Crystal record: NbMo2N3 (P-6m2)

NbMo2N3 was derived from WMo2N3 (P-3m1; itself made from MoN by substitution) by replacing W by Nb, then rearranging the Mo and Nb atoms into a pattern of space group P-6m2.

The geometry is from r2SCAN (VASP, 520 eV cutoff) under symmetry constraints. Values from PBEsol (Quantum ESPRESSO) and the machine-learned potential PET-MAD-S 1.6 follow a separate relaxation.

Computing times, on virtual CPUs of a shared server
Method | k-points | One run
r2SCAN (VASP) | 12×12×2 | not given
r2SCAN (GPAW) | 12×12×2 | 7.4 min on 8 CPUs
PBEsol (Quantum ESPRESSO) | 12×12×2 | not given
SCAN (VASP) | 12×12×2 | not given
PET-MAD-S 1.6 | n/a | under 1 s on 1 CPU
One run is the wall time to compute the 12-atom cell from scratch, at fixed geometry with those k-points, plus any analysis of its bands, orbitals and charges, which differs between methods.

A machine-learned potential finds that this structure, once disturbed, distorts and gains at least 9 meV per atom. The density of states is a broadened average over interpolated bands, and can be 20% or more from the value at the Fermi level itself. The k-mesh alone can make changes of about 3% in the density of states, so its trend here is hardly resolved.

The crystal is hexagonal (P-6m2). Its primitive cell in fractional coordinates:
a, b, c = 2.877, 2.877, 17.189 Å; α, β, γ = 90°, 90°, 120°
N 0.6667 0.3333 0.0846
N 0.3333 0.6667 0.2489
N 0.6667 0.3333 0.4132
N 0.3333 0.6667 0.5776
N 0.6667 0.3333 0.7489
N 0.3333 0.6667 0.9201
Mo 0 0 0.0024
Mo 0 0 0.1667
Mo 0 0 0.4953
Mo 0 0 0.331
Nb 0 0 0.8344
Nb 0 0 0.6633

At 0 K, PET-MAD-S 1.6 finds it unstable, with imaginary vibration in a supercell of 48 atoms (down to 217i cm⁻¹). In r2SCAN another ordering, of space group P-3m1, lies 3 meV/atom lower.

Property | Method and value
Formation energy (eV/atom) | r2SCAN gives −0.734, PBEsol gives −0.827, PET-MAD-S 1.6 gives −0.724
Volume per atom (Å³) | r2SCAN gives 10.27, PBEsol gives 10.03, PET-MAD-S 1.6 gives 10.28
Bulk modulus (GPa) | PET-MAD-S 1.6 gives 296
Density of states within 0.4 eV of E_F (states/eV per atom) | r2SCAN gives 0.42, PBEsol gives 0.42

It has no band gap in r2SCAN, and the states at the Fermi level are mainly Mo d and Nb d.